Computed properties of Ta5NbN6 (P-6)

The starting structure is that of TaN (P-62m), with 1/6 of the Ta replaced by Nb in one ordered arrangement.

Method
We optimised the atoms and lattice with plane-wave PBE in GPAW, keeping the symmetry. For comparison we relaxed it with the machine-learned potential SevenNet-0 and BLYP (VASP).

Computing times, on virtual CPUs of a shared server
Method | k-points | One run
PBE (GPAW) | 8×8×6 | 2.8 min on 8 CPUs
BLYP (VASP) | 8×8×6 | not given
rSCAN (VASP) | 8×8×6 | not given
HSE06 (VASP) | 4×4×3 | not given
SevenNet-0 | n/a | under 1 s on 1 CPU
One run is the wall time to compute the 12-atom cell from scratch, at fixed geometry with those k-points, plus any analysis of its bands, orbitals and charges, which differs between methods.

The density of states is a broadened average over interpolated bands, and can be 20% or more from the value at the Fermi level itself.

Structure
data_Ta5NbN6
_symmetry_space_group_name_H-M 'P-6'
_symmetry_Int_Tables_number 174
_cell_length_a 5.229
_cell_length_b 5.229
_cell_length_c 5.844
_cell_angle_alpha 90
_cell_angle_beta 90
_cell_angle_gamma 120
loop_
_atom_site_label
_atom_site_fract_x
_atom_site_fract_y
_atom_site_fract_z
N1 0.0593 0.3344 0.2493
Nb1 0 0 0.5
Ta1 0.6667 0.3333 0.2488
Ta2 0 0 0
Ta3 0.3333 0.6667 0
Ta4 0.3333 0.6667 0.5

Stability
At 0 K, SevenNet-0 finds no imaginary vibration in a supercell of 48 atoms.

Properties
Formation energy (eV/atom): PBE gives −1.160, SevenNet-0 gives −0.969, BLYP gives −1.098
Volume per atom (Å³): PBE gives 11.53, SevenNet-0 gives 11.60, BLYP gives 12.05
Bulk modulus (GPa): SevenNet-0 gives 299
Density of states within 0.4 eV of E_F (states/eV per atom): PBE gives 0.12, BLYP gives 0.14

It has no band gap in PBE, and the states at the Fermi level are mainly Ta d.